Ti2ZrCo3 (P4/mmm)

This crystal was modelled from Hf2ZrCo3 (P4/mmm) by replacing Hf by Ti.

Method
Structure relaxed by PBEsol in the program VASP. Also run on that structure: the hybrid HSE06 (our DFT code). Relaxed separately: the machine-learned potential MACE-MPA-0 and r2SCAN (our DFT code).

Computing times, on virtual CPUs of a shared AMD EPYC server
Method | k-points | One run
PBEsol (VASP) | 12×12×4 | not given
r2SCAN (our DFT code) | 12×12×4 | 66 s on 1 CPU
HSE06 (our DFT code) | 10×10×3 | 50 s on 4 CPUs
HSEsol (our DFT code) | 10×10×3 | 40 s on 4 CPUs
MACE-MPA-0 | n/a | under 1 s on 1 CPU
PBEsol+DMFT (w2dynamics) | 14×14×4 | not given
One run is the wall time to compute the 6-atom cell from scratch, at fixed geometry with those k-points, plus any analysis of its bands, orbitals and charges, which differs between methods. DMFT's k-points and times are for primitive cells, which can have fewer atoms, and one run covers its bands and all the iterations of its loop.

The properties listed below are for a state with no moment on Co. HSE06 tends to make a metal's bands too wide and its moments too large, so a GGA is often nearer to measurement. The density of states is a broadened average over interpolated bands, and can be 20% or more from the value at the Fermi level itself.

Structure
The crystal is tetragonal (P4/mmm). Its primitive cell in JSON:
{"lattice_angstrom": [[2.9162, 0.0, 0.0], [0.0, 2.9162, 0.0], [0.0, 0.0, 9.4985]], "species": ["Co", "Co", "Co", "Zr", "Ti", "Ti"], "fractional": [[0.5, 0.5, 0.5], [0.5, 0.5, 0.2042], [0.5, 0.5, 0.7958], [0.0, 0.0, 0.0], [0.0, 0.0, 0.3416], [0.0, 0.0, 0.6584]]}

Stability
At 0 K, PBEsol finds no imaginary vibration at the zone centre, though MACE-MPA-0 finds it unstable, with imaginary vibration in a supercell of 24 atoms (down to 39i cm⁻¹).

Properties
Property | PBEsol | HSE06 | MACE-MPA-0 | r2SCAN
Formation energy (eV/atom) | −0.398 | n/a | −0.365 | −0.268
Volume per atom (Å³) | 13.46 | n/a | 14.13 | 13.76
Bulk modulus (GPa) | n/a | n/a | 151 | 180
Density of states at E_F (states/eV per atom) | 0.88 | 0.57 | n/a | 0.79
Shear modulus (GPa) | n/a | n/a | 44 | 58
Debye temperature from elasticity (K) | n/a | n/a | 346 | 393
Highest phonon at Γ (cm⁻¹) | 302 | n/a | 270 | 301

It has no band gap in PBEsol. It has none in HSE06 or HSEsol either. Dynamical mean-field theory (PBEsol+DMFT in w2dynamics; U = 7.3 eV and J = 0.88 eV on Co d; U = 3.7 eV and J = 0.57 eV on Ti d) describes the paramagnet at 600 K. Such results depend on U and J. The paramagnet is a Fermi liquid. It has a mass enhancement of 1.4 and no large unscreened d moment.